Crystal record: BeCd3STe3 (P3m1)

This crystal was derived from MgCd3STe3 (P3m1; itself made from CdTe by substitution) by replacing Mg by Be.

Method
Structure relaxed by HSE06 in our DFT code. Also run on that structure: the hybrid PBE0+SOC (our DFT code). Relaxed separately: r2SCAN (our DFT code).

Computing times, on virtual CPUs of a shared AMD EPYC server
Method | k-points | One run
HSE06 (our DFT code) | 7×7×2 | 74 s on 4 CPUs
HSE06 (VASP) | 4×4×1 | not given
r2SCAN (our DFT code) | 7×7×2 | 61 s on 1 CPU
GLLB-SC (GPAW) | 7×7×2 | not given
TASK (GPAW) | 7×7×2 | not given
PBE0+SOC (our DFT code) | 4×4×1 | 4.2 min on 2 CPUs
One run is the wall time to compute the 8-atom cell from scratch, at fixed geometry with those k-points, plus any analysis of its bands, orbitals and charges, which differs between methods. Semilocal runs correct the energies, forces and stresses of HSE06 (VASP) for a coarse k-mesh, and a single run's time leaves them out.

A machine-learned potential finds that this structure, once disturbed, distorts and gains at least 132 meV per atom. The formation energy's elemental references include the S8 molecule. PBE0 is a global hybrid on PBE. PBE0 typically makes a semiconductor's gap 0.5 eV too wide.

Properties
Property | HSE06 | r2SCAN | PBE0+SOC
Band gap (eV) | 1.25 | 0.92 | 1.60
Formation energy (eV/atom) | −0.439 | −0.434 | n/a
Volume per atom (Å³) | 29.94 | 29.96 | n/a
Harmonic-mean electron mass (m_e) | n/a | 0.157 | n/a
Harmonic-mean hole mass (m_e) | n/a | 0.29 | n/a

In HSE06 the gap is direct; the valence edge is mainly Te p; the conduction edge is mainly Be s, Te s and Cd s. LDA in the program ABINIT disagrees on the band gap, giving 0.34 eV. All-electron WC in the program FLEUR disagrees on the band gap, giving 0.40 eV.

Stability
At 0 K, PBEsol in our DFT code finds it unstable, with imaginary vibration at the zone centre (down to 142i cm⁻¹).

Structure
The crystal is trigonal, P3m1 (No. 156), with a = 4.358 Å, c = 14.560 Å. Its sites are Be 1b (1/3, 2/3, 0.2403); S 1a (0, 0, 0.2047); Cd 1a (0, 0, 0.0314), 1a (0, 0, 0.4848), 1b (1/3, 2/3, 0.7579); Te 1b (1/3, 2/3, 0.4046), 1a (0, 0, 0.6767), 1b (1/3, 2/3, 0.9497).